Relaxed structures: HfTa4N4

In HfTa4N4, a fraction x of the N atoms was replaced by C. Every composition used one cell of 9 atoms with 4 of these sites, and the atoms and the lattice relaxed.

HfTa4N4 (I4/m), relaxed in SG4 (VASP):
{"group": "I4/m", "cell": {"a": 6.907, "c": 4.356}, "sites": [["Hf", "2a", 0, 0, 0], ["N", "8h", 0.0925, 0.6927, 0], ["Ta", "8h", 0.0964, 0.7109, 0.5]]}

HfTa4CN3 (Cm), relaxed in PBEsol (VASP):
{"group": "Cm", "cell": {"a": 9.807, "b": 4.389, "c": 6.927, "beta": 134.8}, "sites": [["C", "2a", 0.3011, 0, 0.2015], ["Hf", "2a", 0.4977, 0.5, 0.9995], ["N", "2a", 0.1017, 0, 0.4061], ["N", "2a", 0.1954, 0.5, 0.7932], ["N", "2a", 0.402, 0.5, 0.6003], ["Ta", "2a", 0.095, 0.5, 0.3922], ["Ta", "2a", 0.2021, 0, 0.8061], ["Ta", "2a", 0.3034, 0.5, 0.2069], ["Ta", "2a", 0.4017, 0, 0.5942]]}

HfTa4CN3 (Cm), relaxed in SG4 (VASP):
{"group": "Cm", "cell": {"a": 9.805, "b": 4.388, "c": 6.925, "beta": 134.81}, "sites": [["C", "2a", 0.3011, 0, 0.2013], ["Hf", "2a", 0.4978, 0.5, 0.9994], ["N", "2a", 0.1016, 0, 0.4058], ["N", "2a", 0.1955, 0.5, 0.7937], ["N", "2a", 0.4018, 0.5, 0.6001], ["Ta", "2a", 0.0954, 0.5, 0.3933], ["Ta", "2a", 0.2016, 0, 0.8054], ["Ta", "2a", 0.3036, 0.5, 0.2068], ["Ta", "2a", 0.4016, 0, 0.5941]]}

HfTa4C2N2 (C2/m), relaxed in PBEsol (VASP):
{"group": "C2/m", "cell": {"a": 9.838, "b": 4.418, "c": 6.955, "beta": 134.77}, "sites": [["C", "4i", 0.196, 0.5, 0.7966], ["Hf", "2a", 0, 0, 0], ["N", "4i", 0.0986, 0, 0.4017], ["Ta", "4i", 0.102, 0.5, 0.4111], ["Ta", "4i", 0.1983, 0, 0.8042]]}

HfTa4C2N2 (C2/m), relaxed in SG4 (VASP):
{"group": "C2/m", "cell": {"a": 9.834, "b": 4.416, "c": 6.954, "beta": 134.77}, "sites": [["C", "4i", 0.196, 0.5, 0.7967], ["Hf", "2a", 0, 0, 0], ["N", "4i", 0.0987, 0, 0.4018], ["Ta", "4i", 0.102, 0.5, 0.4111], ["Ta", "4i", 0.1982, 0, 0.8041]]}

HfTa4C3N (Cm), relaxed in PBEsol (VASP):
{"group": "Cm", "cell": {"a": 9.927, "b": 4.423, "c": 7.017, "beta": 134.94}, "sites": [["C", "2a", 0.1958, 0.5, 0.7952], ["C", "2a", 0.3045, 0, 0.2025], ["C", "2a", 0.3989, 0.5, 0.5965], ["Hf", "2a", 0.0008, 0, 0.0026], ["N", "2a", 0.0998, 0, 0.404], ["Ta", "2a", 0.1093, 0.5, 0.4186], ["Ta", "2a", 0.1894, 0, 0.7999], ["Ta", "2a", 0.3071, 0.5, 0.1997], ["Ta", "2a", 0.3945, 0, 0.581]]}

HfTa4C3N (Cm), relaxed in SG4 (VASP):
{"group": "Cm", "cell": {"a": 9.924, "b": 4.419, "c": 7.015, "beta": 134.94}, "sites": [["C", "2a", 0.1958, 0.5, 0.7953], ["C", "2a", 0.3046, 0, 0.2025], ["C", "2a", 0.3989, 0.5, 0.5964], ["Hf", "2a", 0.0007, 0, 0.0025], ["N", "2a", 0.0998, 0, 0.4042], ["Ta", "2a", 0.1091, 0.5, 0.4184], ["Ta", "2a", 0.1894, 0, 0.7997], ["Ta", "2a", 0.307, 0.5, 0.1998], ["Ta", "2a", 0.3947, 0, 0.5812]]}

HfTa4C4 (I4/m), relaxed in PBEsol (VASP):
{"group": "I4/m", "cell": {"a": 7.081, "c": 4.42}, "sites": [["C", "8h", 0.1, 0.6966, 0], ["Hf", "2a", 0, 0, 0], ["Ta", "8h", 0.1118, 0.6862, 0.5]]}

HfTa4C4 (I4/m), relaxed in SG4 (VASP):
{"group": "I4/m", "cell": {"a": 7.078, "c": 4.417}, "sites": [["C", "8h", 0.1001, 0.6965, 0], ["Hf", "2a", 0, 0, 0], ["Ta", "8h", 0.1115, 0.6864, 0.5]]}
